Relaxed structures: Pt2Se3Te

In a sheet of Pt2Se3Te, a fraction x of the Se atoms was replaced by S. Every composition used one cell of 12 atoms with 6 of these sites, and the atoms and the in-plane lattice relaxed.

A sheet of Pt4Se5STe2, relaxed in PBE+D3(BJ) (GPAW):
12
Lattice="5.6784 3.2784 0 -1.895 3.2823 0 0 0 20.6098" pbc="T T F"
Se -0.001 2.188 6.475
Se 3.773 2.179 6.478
Pt 1.885 3.277 7.829
Pt 5.675 3.276 7.813
Te 3.786 4.374 9.242
Te 1.882 1.087 9.259
Se 3.782 2.183 11.559
S 0.013 2.196 11.685
Pt 0.031 0.018 12.808
Pt 1.869 3.267 12.825
Se 3.787 4.375 14.061
Se 1.902 1.098 14.151

A sheet of Pt4Se3S3Te2, relaxed in PBE+D3(BJ) (GPAW):
12
Lattice="5.6092 3.2385 0 -1.8717 3.2418 0 0 0 20.5048" pbc="T T F"
Se 0.001 2.162 6.328
S 3.735 2.156 6.481
Pt 5.587 3.226 7.69
Pt 1.887 3.251 7.707
Te 1.855 1.071 9.127
Te 3.751 4.327 9.176
Se 3.728 2.152 11.522
S 0.015 2.17 11.727
Pt 0.007 0.004 12.824
Pt 1.864 3.237 12.832
S 3.73 4.315 13.945
Se 1.88 1.085 14.189

A sheet of Pt4SeS5Te2, relaxed in PBE+D3(BJ) (GPAW):
12
Lattice="5.5506 3.2046 0 -1.8509 3.2058 0 0 0 20.3998" pbc="T T F"
S 0.005 2.14 6.343
S 3.689 2.13 6.35
Pt 1.846 3.203 7.6
Pt 5.55 3.204 7.575
Te 1.838 1.061 9.069
Te 3.708 4.278 9.051
Se 3.696 2.134 11.542
S 0.01 2.143 11.689
Pt 0.024 0.014 12.823
Pt 1.829 3.193 12.835
S 3.698 4.272 13.975
S 1.857 1.072 14.056

A sheet of Pt2S3Te, relaxed in PBE+D3(BJ) (GPAW):
12
Lattice="5.5158 3.1846 0 -1.8391 3.1854 0 0 0 20.3473" pbc="T T F"
S -0.001 2.123 6.364
S 3.677 2.123 6.364
Pt 0 0 7.617
Pt 1.839 3.185 7.617
Te 1.839 1.062 9.103
Te 3.677 4.247 9.103
S 0 2.124 11.57
S 3.677 2.123 11.57
Pt 0 0 12.727
Pt 1.838 3.185 12.727
S 1.839 1.061 13.915
S 3.677 4.246 13.915
